Relaxed structures: Nb4W4Al23Zn

A second Zn atom was put on Al sites at different distances from the first, in Zn-doped NbWAl6. All runs used one cell of 32 atoms, in which the atoms and the lattice relaxed.

Nb4W4Al23Zn (I4/mmm), relaxed in r2SCAN:
{"group": "I4/mmm", "cell": {"a": 7.627, "c": 16.8}, "sites": [["Al", "2a", 0, 0, 0], ["Al", "4c", 0, 0.5, 0], ["Al", "8f", 0.25, 0.25, 0.25], ["Al", "16n", 0, 0.2495, 0.1242], ["Al", "16n", 0, 0.2501, 0.3789], ["Nb", "4d", 0, 0.5, 0.25], ["Nb", "4e", 0, 0, 0.2521], ["W", "8h", 0.2414, 0.2414, 0], ["Zn", "2b", 0, 0, 0.5]]}

Nb4W4Al23Zn (I4/mmm), relaxed in PBEsol:
{"group": "I4/mmm", "cell": {"a": 7.612, "c": 16.791}, "sites": [["Al", "2a", 0, 0, 0], ["Al", "4c", 0, 0.5, 0], ["Al", "8f", 0.25, 0.25, 0.25], ["Al", "16n", 0, 0.2495, 0.1243], ["Al", "16n", 0, 0.2499, 0.379], ["Nb", "4d", 0, 0.5, 0.25], ["Nb", "4e", 0, 0, 0.2521], ["W", "8h", 0.2414, 0.2414, 0], ["Zn", "2b", 0, 0, 0.5]]}

Nb2W2Al11Zn (Cm), close pair, relaxed in r2SCAN:
{"group": "Cm", "cell": {"a": 18.486, "b": 7.605, "c": 7.597, "beta": 114.24}, "sites": [["Al", "2a", 0.1254, 0, 0.8751], ["Al", "2a", 0.1257, 0, 0.376], ["Al", "2a", 0.128, 0.5, 0.8779], ["Al", "2a", 0.1288, 0.5, 0.3785], ["Al", "2a", 0.2502, 0, 0.7514], ["Al", "2a", 0.2502, 0, 0.2492], ["Al", "2a", 0.252, 0.5, 0.7472], ["Al", "2a", 0.3725, 0.5, 0.1226], ["Al", "2a", 0.3735, 0, 0.6235], ["Al", "2a", 0.3742, 0, 0.1243], ["Al", "4b", 0.1259, 0.2494, 0.6253], ["Al", "4b", 0.128, 0.2499, 0.1283], ["Al", "4b", 0.3718, 0.2538, 0.3755], ["Al", "4b", 0.374, 0.2523, 0.8709], ["Al", "4b", 0.4985, 0.252, 0.7484], ["Al", "4b", 0.5, 0.2497, 0.25], ["Nb", "2a", 0.0012, 0, 0.0034], ["Nb", "2a", 0.0012, 0.5, 0.0004], ["Nb", "2a", 0.4996, 0.5, 0.4974], ["Nb", "2a", 0.4998, 0, 0.5005], ["W", "4b", 0.2488, 0.2395, 0.5045], ["W", "4b", 0.25, 0.2458, 0.994], ["Zn", "2a", 0.2518, 0.5, 0.2557], ["Zn", "2a", 0.3723, 0.5, 0.6232]]}

Nb2W2Al11Zn (Cm), close pair, relaxed in PBEsol:
{"group": "Cm", "cell": {"a": 18.465, "b": 7.587, "c": 7.582, "beta": 114.22}, "sites": [["Al", "2a", 0.1253, 0, 0.8749], ["Al", "2a", 0.1255, 0, 0.3759], ["Al", "2a", 0.128, 0.5, 0.878], ["Al", "2a", 0.1289, 0.5, 0.3784], ["Al", "2a", 0.2502, 0, 0.752], ["Al", "2a", 0.2503, 0, 0.2489], ["Al", "2a", 0.252, 0.5, 0.7467], ["Al", "2a", 0.3725, 0.5, 0.1226], ["Al", "2a", 0.3736, 0, 0.6236], ["Al", "2a", 0.3743, 0, 0.1244], ["Al", "4b", 0.1257, 0.2495, 0.6252], ["Al", "4b", 0.1281, 0.2501, 0.1283], ["Al", "4b", 0.3717, 0.2544, 0.3756], ["Al", "4b", 0.3742, 0.2525, 0.8709], ["Al", "4b", 0.4983, 0.2522, 0.7482], ["Al", "4b", 0.4999, 0.2497, 0.2499], ["Nb", "2a", 0.0012, 0, 0.0034], ["Nb", "2a", 0.0012, 0.5, 0.0004], ["Nb", "2a", 0.4995, 0.5, 0.4974], ["Nb", "2a", 0.4997, 0, 0.5005], ["W", "4b", 0.2488, 0.2391, 0.5048], ["W", "4b", 0.25, 0.2465, 0.9938], ["Zn", "2a", 0.2519, 0.5, 0.2563], ["Zn", "2a", 0.3721, 0.5, 0.6231]]}

Nb2W2Al11Zn (Immm), middle pair, relaxed in r2SCAN:
{"group": "Immm", "cell": {"a": 7.606, "b": 7.622, "c": 16.811}, "sites": [["Al", "2a", 0, 0, 0], ["Al", "2b", 0, 0.5, 0.5], ["Al", "8k", 0.25, 0.25, 0.25], ["Al", "8l", 0, 0.2496, 0.3774], ["Al", "8l", 0, 0.2504, 0.1226], ["Al", "8m", 0.25, 0, 0.3792], ["Al", "8m", 0.25, 0.5, 0.3757], ["Nb", "4i", 0, 0, 0.251], ["Nb", "4j", 0, 0.5, 0.249], ["W", "8n", 0.2499, 0.2588, 0.5], ["Zn", "2c", 0, 0, 0.5], ["Zn", "2d", 0, 0.5, 0]]}

Nb2W2Al11Zn (Immm), middle pair, relaxed in PBEsol:
{"group": "Immm", "cell": {"a": 7.591, "b": 7.601, "c": 16.802}, "sites": [["Al", "2c", 0, 0, 0.5], ["Al", "2d", 0, 0.5, 0], ["Al", "8k", 0.25, 0.25, 0.25], ["Al", "8l", 0, 0.2495, 0.1227], ["Al", "8l", 0, 0.2505, 0.3774], ["Al", "8m", 0.2499, 0, 0.1205], ["Al", "8m", 0.25, 0.5, 0.1245], ["Nb", "4i", 0, 0, 0.249], ["Nb", "4j", 0, 0.5, 0.2511], ["W", "8n", 0.2497, 0.2589, 0], ["Zn", "2a", 0, 0, 0], ["Zn", "2b", 0, 0.5, 0.5]]}

Nb2W2Al11Zn (Cm), far pair, relaxed in r2SCAN:
{"group": "Cm", "cell": {"a": 18.486, "b": 7.608, "c": 7.592, "beta": 114.23}, "sites": [["Al", "2a", 0.1254, 0, 0.8752], ["Al", "2a", 0.1282, 0.5, 0.8786], ["Al", "2a", 0.1284, 0.5, 0.3782], ["Al", "2a", 0.2479, 0, 0.743], ["Al", "2a", 0.2484, 0, 0.2527], ["Al", "2a", 0.25, 0.5, 0.7541], ["Al", "2a", 0.3722, 0.5, 0.1226], ["Al", "2a", 0.3725, 0.5, 0.6223], ["Al", "2a", 0.3736, 0, 0.6241], ["Al", "2a", 0.374, 0, 0.1237], ["Al", "4b", 0.0002, 0.25, 0.7502], ["Al", "4b", 0.0014, 0.2482, 0.2514], ["Al", "4b", 0.126, 0.2469, 0.6231], ["Al", "4b", 0.1279, 0.2474, 0.1309], ["Al", "4b", 0.372, 0.2505, 0.3721], ["Al", "4b", 0.374, 0.2498, 0.8741], ["Nb", "2a", 0.0002, 0.5, 0.4998], ["Nb", "2a", 0.0016, 0.5, 0.0021], ["Nb", "2a", 0.4976, 0.5, 0.4994], ["Nb", "2a", 0.499, 0.5, 0.9971], ["W", "4b", 0.2499, 0.2401, 0.9941], ["W", "4b", 0.2513, 0.2512, 0.5069], ["Zn", "2a", 0.1255, 0, 0.3756], ["Zn", "2a", 0.2498, 0.5, 0.2455]]}

Nb2W2Al11Zn (Cm), far pair, relaxed in PBEsol:
{"group": "Cm", "cell": {"a": 18.462, "b": 7.597, "c": 7.571, "beta": 114.19}, "sites": [["Al", "2a", 0.1253, 0, 0.8751], ["Al", "2a", 0.1282, 0.5, 0.8788], ["Al", "2a", 0.1283, 0.5, 0.3779], ["Al", "2a", 0.2478, 0, 0.7412], ["Al", "2a", 0.2483, 0, 0.2539], ["Al", "2a", 0.2499, 0.5, 0.7556], ["Al", "2a", 0.3722, 0.5, 0.1228], ["Al", "2a", 0.3727, 0.5, 0.6225], ["Al", "2a", 0.3736, 0, 0.624], ["Al", "2a", 0.3741, 0, 0.1238], ["Al", "4b", 0.0003, 0.25, 0.7503], ["Al", "4b", 0.0015, 0.2481, 0.2515], ["Al", "4b", 0.1259, 0.2468, 0.6228], ["Al", "4b", 0.128, 0.2475, 0.1312], ["Al", "4b", 0.3719, 0.2508, 0.3721], ["Al", "4b", 0.3741, 0.2499, 0.8742], ["Nb", "2a", 0.0001, 0.5, 0.4998], ["Nb", "2a", 0.0015, 0.5, 0.002], ["Nb", "2a", 0.4977, 0.5, 0.4993], ["Nb", "2a", 0.4991, 0.5, 0.9975], ["W", "4b", 0.2499, 0.239, 0.9941], ["W", "4b", 0.2513, 0.2539, 0.5069], ["Zn", "2a", 0.1257, 0, 0.3757], ["Zn", "2a", 0.2497, 0.5, 0.2439]]}

NbWAl6 (I4/mmm), relaxed in r2SCAN:
{"group": "I4/mmm", "cell": {"a": 7.642, "c": 16.788}, "sites": [["Al", "2a", 0, 0, 0], ["Al", "2b", 0, 0, 0.5], ["Al", "4c", 0, 0.5, 0], ["Al", "8f", 0.25, 0.25, 0.25], ["Al", "16n", 0, 0.2492, 0.1238], ["Al", "16n", 0, 0.2508, 0.3784], ["Nb", "4d", 0, 0.5, 0.25], ["Nb", "4e", 0, 0, 0.2517], ["W", "8h", 0.2431, 0.2431, 0]]}

NbWAl6 (I4/mmm), relaxed in PBEsol:
{"group": "I4/mmm", "cell": {"a": 7.63, "c": 16.778}, "sites": [["Al", "2a", 0, 0, 0], ["Al", "2b", 0, 0, 0.5], ["Al", "4c", 0, 0.5, 0], ["Al", "8f", 0.25, 0.25, 0.25], ["Al", "16n", 0, 0.2492, 0.1239], ["Al", "16n", 0, 0.2508, 0.3784], ["Nb", "4d", 0, 0.5, 0.25], ["Nb", "4e", 0, 0, 0.2517], ["W", "8h", 0.2432, 0.2432, 0]]}
